Relaxed structures: KCrO2

One point defect at a time was put into KCrO2: K vacancy; H interstitial. The perfect cell has 32 atoms. Its lattice was held, and the atoms relaxed.

A neutral K vacancy in KCrO2 (C2/m), 32-atom cell, spin-polarized, relaxed in r2SCAN:
{"group": "C2/m", "cell": {"a": 10.506, "b": 12.221, "c": 6.899, "beta": 120.3}, "sites": [["Cr", "2c", 0, 0, 0.5], ["Cr", "2d", 0, 0.5, 0.5], ["Cr", "4h", 0, 0.2498, 0.5], ["Cr", "8j", 0.2499, 0.1245, 0.501], ["K", "2b", 0, 0.5, 0], ["K", "4g", 0, 0.2425, 0], ["K", "8j", 0.2371, 0.1199, 0.0005], ["O", "4i", 0.2213, 0.5, 0.6611], ["O", "4i", 0.2236, 0, 0.6718], ["O", "8j", 0.0247, 0.3748, 0.3285], ["O", "8j", 0.0295, 0.1252, 0.337], ["O", "8j", 0.2231, 0.25, 0.6694]]}

A neutral K vacancy in KCrO2 (C2/m), 32-atom cell, spin-polarized, relaxed in PBE:
{"group": "C2/m", "cell": {"a": 10.596, "b": 12.368, "c": 6.931, "beta": 120.34}, "sites": [["Cr", "2c", 0, 0, 0.5], ["Cr", "2d", 0, 0.5, 0.5], ["Cr", "4h", 0, 0.2498, 0.5], ["Cr", "8j", 0.25, 0.3756, 0.4985], ["K", "2b", 0, 0.5, 0], ["K", "4g", 0, 0.2428, 0], ["K", "8j", 0.2362, 0.1195, 0.0007], ["O", "4i", 0.2212, 0.5, 0.6597], ["O", "4i", 0.2235, 0, 0.6717], ["O", "8j", 0.0246, 0.3748, 0.3289], ["O", "8j", 0.03, 0.1253, 0.338], ["O", "8j", 0.223, 0.2501, 0.6689]]}

A neutral H interstitial in KCrO2 (C2/m), 32-atom cell, spin-polarized, relaxed in r2SCAN:
33
Lattice="0 3.4908 5.951 -6.1105 -5.2528 0.0084 6.1105 -5.2528 0.0084" pbc="T T T"
K 3.007 -5.157 0.024
O -4.237 -4.526 1.683
H -5.084 -4.017 1.831
O -0.016 -6.922 1.915
O -1.481 -4.339 1.909
O 1.526 -4.329 1.926
O 4.544 -4.31 1.943
O -3.032 -1.708 1.897
O 0.027 -1.705 1.893
O 3.069 -1.737 1.922
Cr 1.535 -6.099 2.93
Cr -2.964 -3.459 2.92
Cr 0.017 -3.472 2.924
Cr 1.566 -0.897 2.934
Cr -1.501 -0.817 2.913
Cr -1.534 -6.09 2.963
Cr 3.027 -3.456 2.965
Cr 5.965 -3.355 3.046
O -4.545 -2.611 3.9
O -1.484 -2.6 3.924
O 0.036 0.034 3.91
O -3.046 -5.195 3.95
O 0.015 -5.223 3.969
O 3.065 -5.233 3.956
O 1.501 -2.583 3.974
O 4.399 -2.491 4.09
K -2.928 -1.8 5.765
K -0.009 -6.99 5.871
K -1.498 -4.371 5.94
K 1.562 -4.317 5.859
K 0.016 -1.7 5.917
K -1.527 0.902 5.906
K 1.537 0.928 5.88

A neutral H interstitial in KCrO2 (C2/m), 32-atom cell, spin-polarized, relaxed in PBE:
33
Lattice="0 3.5158 5.9733 -6.1842 -5.2978 0.0127 6.1842 -5.2978 0.0127" pbc="T T T"
K 3.046 -5.202 0.039
O -4.288 -4.571 1.694
O -0.012 -6.985 1.923
O -1.495 -4.382 1.927
O 1.544 -4.364 1.941
H -5.136 -4.056 1.862
O 3.108 -1.756 1.934
O -3.066 -1.723 1.911
O 0.027 -1.724 1.906
O 4.6 -4.336 1.965
Cr 1.554 -6.155 2.946
Cr -2.992 -3.493 2.935
Cr 0.017 -3.506 2.94
Cr 1.589 -0.918 2.946
Cr -1.516 -0.822 2.925
Cr -1.548 -6.158 2.984
Cr 3.057 -3.486 2.98
Cr 6.021 -3.361 3.07
O -4.608 -2.64 3.907
O -1.5 -2.626 3.94
O 0.038 0.046 3.91
O -3.077 -5.251 3.965
O 0.016 -5.278 3.986
O 3.101 -5.281 3.97
O 1.516 -2.608 3.996
O 4.447 -2.519 4.116
K -2.974 -1.815 5.777
K -0.011 -7.053 5.906
K 1.582 -4.362 5.882
K 0.014 -1.716 5.943
K -1.547 0.904 5.934
K 1.555 0.932 5.894
K -1.516 -4.412 5.966
